K2Ta4V2O13 (C2/m)

The starting structure is that of K2Fe2Nb4O13 (C2/m), with Fe replaced by V, and Nb replaced by Ta.

VASP relaxed the atoms and the lattice in PBE+U, with PBE PAW potentials (O, K_sv, V_pv, Ta_pv), a 520 eV cutoff, Gaussian smearing of 0.05 eV, U = 3.25 eV on V d and 6×6×3 k-points along the computed cell's own vectors. r2SCAN was run once at that geometry, with no U, from the same starting spins. The spins are collinear and spin–orbit coupling is left out, so no moment has an orbital part. An atom's moment is the part within a sphere round it, so the atoms' moments needn't add up to the cell's. In a test, such moments on V to Ni lay typically 0.2 to 0.4 μB from measured ordered moments. In a test, a search of spin orders like the one below ended with antiparallel spins for three in four known antiferromagnets, and with parallel ones for seven in eight ferromagnets.

Computing times, on virtual CPUs of a shared Intel Xeon server
Method | k-points | Work | Runs | Total CPU time
PBE+U (VASP) | 6×6×3 | 1 cell of 21 atoms, relaxed | 5 | 3.8 h
r2SCAN (VASP) | 6×6×3 | 1 cell of 21 atoms, fixed geometry | 1 | 78 min
A total includes any relaxation, mostly from another method's geometry, and further runs for band edges, spin states, other properties or references, whose cells and meshes can differ.

The PBE+U formation energy is against the pure elements, each relaxed by the same method but with no U on V. It includes the fitted corrections of Wang et al. (2021) that the Materials Project uses: −0.687 eV for each O and −1.700 eV for each V. In a test on known compounds, such values lay typically 0.05 eV per atom from measured enthalpies, and over 0.18 in one case of ten. It doesn't show whether the crystal is stable against other compounds.

The crystal is monoclinic (C2/m). Its 21-atom cell in POSCAR format:
K2Ta4V2O13
1.0
0 -3.9965 0
-8.0529 1.9982 0.0018
1.689 0 -9.4439
O K V Ta
13 2 2 4
Direct
0.6275 0.2549 0.612
0.3725 0.7451 0.388
0 0 0.5
0.6997 0.3994 0.936
0.3003 0.6006 0.064
0.166 0.332 0.4236
0.834 0.668 0.5764
0.0685 0.1369 0.7977
0.7738 0.5477 0.2545
0.2262 0.4523 0.7455
0.9315 0.8631 0.2023
0.1291 0.2583 0.1045
0.8708 0.7417 0.8955
0.5548 0.1095 0.2509
0.4452 0.8905 0.7491
0.7601 0.5203 0.7324
0.2399 0.4797 0.2676
0.835 0.67 0.0678
0.8803 0.7605 0.4158
0.165 0.33 0.9322
0.1197 0.2395 0.5842

Spin moments in μB, in the same order of atoms:
PBE+U: 0.00 0.00 0.00 0.00 0.00 0.03 −0.03 0.00 0.00 0.01 0.00 0.01 −0.01 0.00 0.00 2.62 −2.62 0.02 0.03 −0.02 −0.03
r2SCAN: 0.00 0.00 0.00 0.00 0.00 0.03 −0.03 0.00 −0.02 0.02 0.00 0.01 −0.01 0.00 0.00 2.50 −2.50 0.03 0.04 −0.03 −0.04

Net spin moment of the 21-atom cell: PBE+U gives 0.00 μB, r2SCAN gives 0.00 μB
Formation energy: PBE+U gives −2.985 eV/atom
Volume: PBE+U gives 14.47 Å³ per atom

In PBE+U the state given has antiparallel spins that cancel, and a gap at the computed k-points. Its spins started with sizes of 3 μB on V. The crystal was first relaxed from a start with parallel spins, and one other pattern of signs was then tried at that geometry. That lay 5 meV per atom of V below the first state, so it was relaxed in its turn and is the one given. The first had parallel spins, with a net moment of 6.00 μB for this cell. So small a difference leaves the true order open. The relaxation kept the symmetry of the atoms and their starting spins. Any distortions of under 0.02 Å were then averaged out.